CoCu4Al7 (Cmm2)

The starting structure is that of Al2Cu (I4/mcm), with 1/8 of the Al replaced by Co in one ordered arrangement.

VASP relaxed the cell in r2SCAN, with PBE PAW potentials (Al, Co, Cu), a 500 eV cutoff, Gaussian smearing of 0.1 eV. A copy was also relaxed with the machine-learned potential MACE-MPA-0.

Computing times, on virtual CPUs of a shared Intel Xeon server
Method | k-points | One run
r2SCAN (VASP) | 8×8×4 | 3.8 min on 12 CPUs
rSCAN (VASP) | 8×8×4 | 6.9 min on 6 CPUs
MACE-MPA-0 | n/a | under 1 s on 1 CPU
One run is the wall time to compute the 12-atom cell from scratch, at fixed geometry with those k-points, plus any analysis of its bands, orbitals and charges, which differs between methods.

A machine-learned potential finds that this structure, once disturbed, distorts and gains at least 43 meV per atom. The properties listed below are for a state with no moment on Co. The density of states is a broadened average over interpolated bands, and can be 20% or more from the value at the Fermi level itself.

The crystal is orthorhombic (Cmm2). Its primitive cell in POSCAR format:
CoCu4Al7
1.0
2.322 -4.1735 0
2.322 4.1735 0
0 0 8.5194
Al Co Cu
7 1 4
Direct
0.6584 0.3416 0.7486
0 0 0.5677
0 0 0.8977
0.3416 0.6584 0.7486
0.1614 0.8386 0.2649
0.5 0.5 0.1092
0.8386 0.1614 0.2649
0.5 0.5 0.3812
0.5 0 0.0034
0 0.5 0.0034
0 0.5 0.5052
0.5 0 0.5052

Property | Method and value
Formation energy (eV/atom) | r2SCAN gives −0.103, MACE-MPA-0 gives −0.125
Volume per atom (Å³) | r2SCAN gives 13.76, MACE-MPA-0 gives 14.20
Density of states within 0.4 eV of E_F (states/eV per atom) | r2SCAN gives 0.37

It has no band gap in r2SCAN. The force field EAM disagrees on the volume per atom, giving 15.29 Å³.

At 0 K, MACE-MPA-0 finds it unstable, with imaginary vibration at the zone centre (down to 69i cm⁻¹).